Relaxed structures: NbS

In NbS, one Nb atom in 18 was replaced by Ti, Hf or Bi. All runs used one cell of 36 atoms, in which the atoms and the lattice relaxed.

NbS (P-3m1), relaxed in r2SCAN (our DFT code):
{"group": "P-3m1", "cell": {"a": 3.297, "c": 6.633}, "sites": [["Nb", "1a", 0, 0, 0], ["Nb", "1b", 0, 0, 0.5], ["S", "2d", "1/3", "2/3", 0.7499]]}

NbS (P-3m1), relaxed in SG4 (VASP):
{"group": "P-3m1", "cell": {"a": 3.239, "c": 6.603}, "sites": [["Nb", "1a", 0, 0, 0], ["Nb", "1b", 0, 0, 0.5], ["S", "2d", "1/3", "2/3", 0.7499]]}

NbS (P-3m1), relaxed in r2SCAN+SOC (our DFT code):
{"group": "P-3m1", "cell": {"a": 3.297, "c": 6.633}, "sites": [["Nb", "1a", 0, 0, 0], ["Nb", "1b", 0, 0, 0.5], ["S", "2d", "1/3", "2/3", 0.7499]]}

NbS (P-3m1), relaxed in HSE06 (our DFT code):
{"group": "P-3m1", "cell": {"a": 3.269, "c": 6.592}, "sites": [["Nb", "1a", 0, 0, 0], ["Nb", "1b", 0, 0, 0.5], ["S", "2d", "1/3", "2/3", 0.7499]]}

Ti substituting for Nb in NbS (P-3m1), 1 in 18, relaxed in r2SCAN (our DFT code):
{"group": "R-3m", "cell": {"a": 9.892, "c": 19.854}, "sites": [["Nb", "3b", 0, 0, 0.5], ["Nb", "6c", 0, 0, 0.1661], ["Nb", "6c", 0, 0, 0.3339], ["Nb", "18f", 0, 0.3403, 0], ["Nb", "18g", 0, 0.3363, 0.5], ["S", "18h", 0.1103, 0.2207, 0.2489], ["S", "18h", 0.1104, 0.2208, 0.9193], ["S", "18h", 0.1106, 0.5553, 0.2495], ["Ti", "3a", 0, 0, 0]]}

Ti substituting for Nb in NbS (P-3m1), 1 in 18, relaxed in PBEsol (our DFT code):
{"group": "R-3m", "cell": {"a": 9.751, "c": 19.778}, "sites": [["Nb", "3b", 0, 0, 0.5], ["Nb", "6c", 0, 0, 0.1662], ["Nb", "6c", 0, 0, 0.3339], ["Nb", "18f", 0, 0.3369, 0], ["Nb", "18g", 0, 0.335, 0.5], ["S", "18h", 0.1101, 0.2202, 0.9185], ["S", "18h", 0.1106, 0.2212, 0.2494], ["S", "18h", 0.1107, 0.5553, 0.2496], ["Ti", "3a", 0, 0, 0]]}

Ti substituting for Nb in NbS (P-3m1), 1 in 18, relaxed in SG4 (VASP):
{"group": "R-3m", "cell": {"a": 9.71, "c": 19.781}, "sites": [["Nb", "3b", 0, 0, 0.5], ["Nb", "6c", 0, 0, 0.1663], ["Nb", "6c", 0, 0, 0.3337], ["Nb", "18f", 0, 0.3366, 0], ["Nb", "18g", 0, 0.3348, 0.5], ["S", "18h", 0.1101, 0.2201, 0.9183], ["S", "18h", 0.1107, 0.2214, 0.2495], ["S", "18h", 0.1107, 0.5554, 0.2496], ["Ti", "3a", 0, 0, 0]]}

Ti substituting for Nb in NbS (P-3m1), 1 in 18, relaxed in r2SCAN+SOC (our DFT code):
{"group": "R-3m", "cell": {"a": 9.891, "c": 19.859}, "sites": [["Nb", "3b", 0, 0, 0.5], ["Nb", "6c", 0, 0, 0.166], ["Nb", "6c", 0, 0, 0.3341], ["Nb", "18f", 0, 0.3406, 0], ["Nb", "18g", 0, 0.3365, 0.5], ["S", "18h", 0.1103, 0.2205, 0.2489], ["S", "18h", 0.1104, 0.2209, 0.9194], ["S", "18h", 0.1105, 0.5553, 0.2494], ["Ti", "3a", 0, 0, 0]]}

Ti substituting for Nb in NbS (P-3m1), 1 in 18, relaxed in HSE06 (our DFT code):
{"group": "R-3m", "cell": {"a": 9.801, "c": 19.753}, "sites": [["Nb", "3b", 0, 0, 0.5], ["Nb", "6c", 0, 0, 0.1663], ["Nb", "6c", 0, 0, 0.334], ["Nb", "18f", 0, 0.3398, 0], ["Nb", "18g", 0, 0.3364, 0.5], ["S", "18h", 0.1102, 0.2205, 0.9191], ["S", "18h", 0.1104, 0.2208, 0.249], ["S", "18h", 0.1107, 0.5553, 0.2495], ["Ti", "3a", 0, 0, 0]]}

Hf substituting for Nb in NbS (P-3m1), 1 in 18, relaxed in r2SCAN (our DFT code):
{"group": "R-3m", "cell": {"a": 9.904, "c": 19.954}, "sites": [["Hf", "3a", 0, 0, 0], ["Nb", "3b", 0, 0, 0.5], ["Nb", "6c", 0, 0, 0.167], ["Nb", "6c", 0, 0, 0.3337], ["Nb", "18f", 0, 0.3408, 0], ["Nb", "18g", 0, 0.3327, 0.5], ["S", "18h", 0.1087, 0.5544, 0.584], ["S", "18h", 0.1107, 0.2213, 0.2489], ["S", "18h", 0.1109, 0.2217, 0.5833]]}

Hf substituting for Nb in NbS (P-3m1), 1 in 18, relaxed in PBEsol (our DFT code):
{"group": "R-3m", "cell": {"a": 9.77, "c": 19.862}, "sites": [["Hf", "3a", 0, 0, 0], ["Nb", "3b", 0, 0, 0.5], ["Nb", "6c", 0, 0, 0.167], ["Nb", "6c", 0, 0, 0.3337], ["Nb", "18f", 0, 0.3381, 0], ["Nb", "18g", 0, 0.3326, 0.5], ["S", "18h", 0.1089, 0.5544, 0.5834], ["S", "18h", 0.1108, 0.2217, 0.2494], ["S", "18h", 0.1109, 0.2217, 0.5834]]}

Hf substituting for Nb in NbS (P-3m1), 1 in 18, relaxed in SG4 (VASP):
{"group": "R-3m", "cell": {"a": 9.729, "c": 19.865}, "sites": [["Hf", "3a", 0, 0, 0], ["Nb", "3b", 0, 0, 0.5], ["Nb", "6c", 0, 0, 0.1669], ["Nb", "6c", 0, 0, 0.3336], ["Nb", "18f", 0, 0.3379, 0], ["Nb", "18g", 0, 0.3326, 0.5], ["S", "18h", 0.1089, 0.5544, 0.5833], ["S", "18h", 0.1109, 0.2217, 0.2494], ["S", "18h", 0.1109, 0.2217, 0.5833]]}

Hf substituting for Nb in NbS (P-3m1), 1 in 18, relaxed in r2SCAN+SOC (our DFT code):
{"group": "R-3m", "cell": {"a": 9.904, "c": 19.957}, "sites": [["Hf", "3a", 0, 0, 0], ["Nb", "3b", 0, 0, 0.5], ["Nb", "6c", 0, 0, 0.1671], ["Nb", "6c", 0, 0, 0.3338], ["Nb", "18f", 0, 0.341, 0], ["Nb", "18g", 0, 0.3328, 0.5], ["S", "18h", 0.1087, 0.5544, 0.5841], ["S", "18h", 0.1106, 0.2213, 0.2488], ["S", "18h", 0.1109, 0.2218, 0.5833]]}

Hf substituting for Nb in NbS (P-3m1), 1 in 18, relaxed in HSE06 (our DFT code):
{"group": "R-3m", "cell": {"a": 9.818, "c": 19.861}, "sites": [["Hf", "3a", 0, 0, 0], ["Nb", "3b", 0, 0, 0.5], ["Nb", "6c", 0, 0, 0.1671], ["Nb", "6c", 0, 0, 0.3338], ["Nb", "18f", 0, 0.3412, 0], ["Nb", "18g", 0, 0.3331, 0.5], ["S", "18h", 0.1082, 0.5541, 0.5839], ["S", "18h", 0.1106, 0.2213, 0.2488], ["S", "18h", 0.1109, 0.2217, 0.5833]]}

Bi substituting for Nb in NbS (P-3m1), 1 in 18, relaxed in r2SCAN (our DFT code):
{"group": "R-3m", "cell": {"a": 10.026, "c": 20.087}, "sites": [["Bi", "3a", 0, 0, 0], ["Nb", "3b", 0, 0, 0.5], ["Nb", "6c", 0, 0, 0.169], ["Nb", "6c", 0, 0, 0.3309], ["Nb", "18f", 0, 0.3517, 0], ["Nb", "18g", 0, 0.3149, 0.5], ["S", "18h", 0.0955, 0.5477, 0.5756], ["S", "18h", 0.1092, 0.2184, 0.5872], ["S", "18h", 0.1098, 0.5549, 0.9138]]}

Bi substituting for Nb in NbS (P-3m1), 1 in 18, relaxed in PBEsol (our DFT code):
{"group": "R-3m", "cell": {"a": 9.868, "c": 19.989}, "sites": [["Bi", "3a", 0, 0, 0], ["Nb", "3b", 0, 0, 0.5], ["Nb", "6c", 0, 0, 0.1681], ["Nb", "6c", 0, 0, 0.331], ["Nb", "18f", 0, 0.3455, 0], ["Nb", "18g", 0, 0.3194, 0.5], ["S", "18h", 0.0958, 0.5479, 0.5762], ["S", "18h", 0.1092, 0.2184, 0.5861], ["S", "18h", 0.1095, 0.5548, 0.9151]]}

Bi substituting for Nb in NbS (P-3m1), 1 in 18, relaxed in SG4 (VASP):
{"group": "R-3m", "cell": {"a": 9.816, "c": 20.01}, "sites": [["Bi", "3a", 0, 0, 0], ["Nb", "3b", 0, 0, 0.5], ["Nb", "6c", 0, 0, 0.168], ["Nb", "6c", 0, 0, 0.331], ["Nb", "18f", 0, 0.3446, 0], ["Nb", "18g", 0, 0.3205, 0.5], ["S", "18h", 0.096, 0.548, 0.5765], ["S", "18h", 0.1092, 0.2184, 0.5859], ["S", "18h", 0.1096, 0.5548, 0.9152]]}

Bi substituting for Nb in NbS (P-3m1), 1 in 18, relaxed in r2SCAN+SOC (our DFT code):
{"group": "R-3m", "cell": {"a": 10.035, "c": 20.12}, "sites": [["Bi", "3a", 0, 0, 0], ["Nb", "3b", 0, 0, 0.5], ["Nb", "6c", 0, 0, 0.1687], ["Nb", "6c", 0, 0, 0.3305], ["Nb", "18f", 0, 0.3529, 0], ["Nb", "18g", 0, 0.3142, 0.5], ["S", "18h", 0.0944, 0.5472, 0.5745], ["S", "18h", 0.1092, 0.2184, 0.5875], ["S", "18h", 0.1097, 0.5548, 0.9138]]}

Bi substituting for Nb in NbS (P-3m1), 1 in 18, relaxed in HSE06 (our DFT code):
{"group": "R-3m", "cell": {"a": 9.924, "c": 19.997}, "sites": [["Bi", "3a", 0, 0, 0], ["Nb", "3b", 0, 0, 0.5], ["Nb", "6c", 0, 0, 0.169], ["Nb", "6c", 0, 0, 0.3311], ["Nb", "18f", 0, 0.3503, 0], ["Nb", "18g", 0, 0.3163, 0.5], ["S", "18h", 0.0955, 0.5478, 0.5762], ["S", "18h", 0.1092, 0.2183, 0.5867], ["S", "18h", 0.1098, 0.5549, 0.9141]]}
